Relaxed structures: TaPd2Cu

One point defect at a time was put into TaPd2Cu: Pd vacancy; Cu-on-Pd antisite. The perfect cell has 32 atoms. Its lattice was held, and the atoms relaxed.

TaPd2Cu (I4/mmm), relaxed in r2SCAN+D3(BJ)-ATM:
{"group": "I4/mmm", "cell": {"a": 3.856, "c": 7.753}, "sites": [["Cu", "2b", 0, 0, 0.5], ["Pd", "4d", 0, 0.5, 0.25], ["Ta", "2a", 0, 0, 0]]}

A neutral Pd vacancy in TaPd2Cu (I4/mmm), 32-atom cell, relaxed in r2SCAN:
{"group": "P-4m2", "cell": {"a": 7.732, "c": 7.768}, "sites": [["Cu", "4j", 0, 0.25, 0.25], ["Cu", "4k", 0.2523, 0.5, 0.752], ["Pd", "1a", 0, 0, 0], ["Pd", "1c", 0.5, 0.5, 0.5], ["Pd", "1d", 0, 0, 0.5], ["Pd", "2g", 0, 0.5, 0.4942], ["Pd", "2g", 0, 0.5, 0.9994], ["Pd", "4h", 0.2541, 0.2541, 0], ["Pd", "4i", 0.2508, 0.2508, 0.5], ["Ta", "4j", 0, 0.251, 0.7497], ["Ta", "4k", 0.2541, 0.5, 0.244]]}

A neutral Pd vacancy in TaPd2Cu (I4/mmm), 32-atom cell, relaxed in PBEsol:
{"group": "P-4m2", "cell": {"a": 7.687, "c": 7.736}, "sites": [["Cu", "4j", 0, 0.2502, 0.2498], ["Cu", "4k", 0.2515, 0.5, 0.7513], ["Pd", "1a", 0, 0, 0], ["Pd", "1c", 0.5, 0.5, 0.5], ["Pd", "1d", 0, 0, 0.5], ["Pd", "2g", 0, 0.5, 0.4939], ["Pd", "2g", 0, 0.5, 0.9994], ["Pd", "4h", 0.2543, 0.2543, 0], ["Pd", "4i", 0.2508, 0.2508, 0.5], ["Ta", "4j", 0, 0.2509, 0.7496], ["Ta", "4k", 0.2545, 0.5, 0.2442]]}

A neutral Pd vacancy in TaPd2Cu (I4/mmm), 32-atom cell, relaxed in r2SCAN+D3(BJ)-ATM:
{"group": "P-4m2", "cell": {"a": 7.712, "c": 7.753}, "sites": [["Cu", "4j", 0, 0.2501, 0.25], ["Cu", "4k", 0.2522, 0.5, 0.752], ["Pd", "1a", 0, 0, 0], ["Pd", "1c", 0.5, 0.5, 0.5], ["Pd", "1d", 0, 0, 0.5], ["Pd", "2g", 0, 0.5, 0.4942], ["Pd", "2g", 0, 0.5, 0.9994], ["Pd", "4h", 0.2543, 0.2543, 0], ["Pd", "4i", 0.2508, 0.2508, 0.5], ["Ta", "4j", 0, 0.251, 0.7497], ["Ta", "4k", 0.2544, 0.5, 0.2439]]}

A neutral Cu-on-Pd antisite in TaPd2Cu (I4/mmm), 32-atom cell, relaxed in r2SCAN:
{"group": "P-4m2", "cell": {"a": 7.732, "c": 7.768}, "sites": [["Cu", "1b", 0.5, 0.5, 0], ["Cu", "4j", 0, 0.2484, 0.2498], ["Cu", "4k", 0.2556, 0.5, 0.7547], ["Pd", "1a", 0, 0, 0], ["Pd", "1c", 0.5, 0.5, 0.5], ["Pd", "1d", 0, 0, 0.5], ["Pd", "2g", 0, 0.5, 0.0006], ["Pd", "2g", 0, 0.5, 0.5004], ["Pd", "4h", 0.2531, 0.2531, 0], ["Pd", "4i", 0.2503, 0.2503, 0.5], ["Ta", "4j", 0, 0.2511, 0.7499], ["Ta", "4k", 0.2484, 0.5, 0.2501]]}

A neutral Cu-on-Pd antisite in TaPd2Cu (I4/mmm), 32-atom cell, relaxed in PBEsol:
{"group": "P-4m2", "cell": {"a": 7.687, "c": 7.736}, "sites": [["Cu", "1b", 0.5, 0.5, 0], ["Cu", "4j", 0, 0.2486, 0.2497], ["Cu", "4k", 0.2549, 0.5, 0.7539], ["Pd", "1a", 0, 0, 0], ["Pd", "1c", 0.5, 0.5, 0.5], ["Pd", "1d", 0, 0, 0.5], ["Pd", "2g", 0, 0.5, 0.0004], ["Pd", "2g", 0, 0.5, 0.5001], ["Pd", "4h", 0.2531, 0.2531, 0], ["Pd", "4i", 0.2503, 0.2503, 0.5], ["Ta", "4j", 0, 0.251, 0.7499], ["Ta", "4k", 0.2486, 0.5, 0.2502]]}

A neutral Cu-on-Pd antisite in TaPd2Cu (I4/mmm), 32-atom cell, relaxed in r2SCAN+D3(BJ)-ATM:
{"group": "P-4m2", "cell": {"a": 7.712, "c": 7.753}, "sites": [["Cu", "1b", 0.5, 0.5, 0], ["Cu", "4j", 0, 0.2485, 0.2497], ["Cu", "4k", 0.2555, 0.5, 0.7546], ["Pd", "1a", 0, 0, 0], ["Pd", "1c", 0.5, 0.5, 0.5], ["Pd", "1d", 0, 0, 0.5], ["Pd", "2g", 0, 0.5, 0.0006], ["Pd", "2g", 0, 0.5, 0.5003], ["Pd", "4h", 0.2531, 0.2531, 0], ["Pd", "4i", 0.2503, 0.2503, 0.5], ["Ta", "4j", 0, 0.2511, 0.7499], ["Ta", "4k", 0.2486, 0.5, 0.2501]]}
